Computed properties of BaMgIn3Ga (P3m1)

This crystal was modelled from SrMgGa4 (P6/mmm) by replacing Sr by Ba, then replacing 75% of the Ga by In in an ordered pattern.

VASP relaxed the cell in r2SCAN, with PBE PAW potentials (Mg, Ga_d, In_d, Ba_sv_GW), a 520 eV cutoff, Gaussian smearing of 0.1 eV. That geometry also served for the hybrid HSE06 (VASP). A copy was also relaxed with PBEsol (GPAW).

Computing times, on virtual CPUs of a shared Intel Xeon server
Method | k-points | One run
r2SCAN (VASP) | 10×10×5 | not given
PBEsol (GPAW) | 10×10×5 | 2.6 min on 2 CPUs
HSE06 (VASP) | 8×8×4 | not given
One run is the wall time to compute the 6-atom cell from scratch, at fixed geometry with those k-points, plus any analysis of its bands, orbitals and charges, which differs between methods. HSE06 (VASP) takes its exact exchange from every second k-point along each axis.

HSE06 tends to make a metal's bands too wide and its moments too large, so a GGA is often nearer to measurement. The density of states is a broadened average over interpolated bands, and can be 20% or more from the value at the Fermi level itself.

The crystal is trigonal (P3m1). Its primitive cell in JSON:
{"lattice_angstrom": [[4.9717, 0.0, 0.0], [-2.4859, 4.3056, 0.0], [0.0, 0.0, 7.7826]], "species": ["Mg", "In", "In", "In", "Ga", "Ba"], "fractional": [[0.0, 0.0, 0.5097], [0.3333, 0.6667, 0.316], [0.6667, 0.3333, 0.6965], [0.6667, 0.3333, 0.2902], [0.3333, 0.6667, 0.694], [0.0, 0.0, 0.9937]]}

Method | Formation energy (eV/atom) | Volume per atom (Å³) | Density of states within 0.4 eV of E_F (states/eV per atom)
r2SCAN | −0.353 | 27.77 | 0.48
HSE06 | n/a | n/a | 0.43
PBEsol | −0.314 | 26.63 | 0.50

It has no band gap in r2SCAN. It has none in HSE06 either. SOGGA11 in the program VASP disagrees on the volume per atom, giving 30.44 Å³.

At 0 K, the machine-learned potential MACE-MPA-0 finds almost no stiffness against one strain. Its r2SCAN energy of mixing from BaMgGa4 and BaMgIn4 in the P6/mmm structure is +22 meV/atom.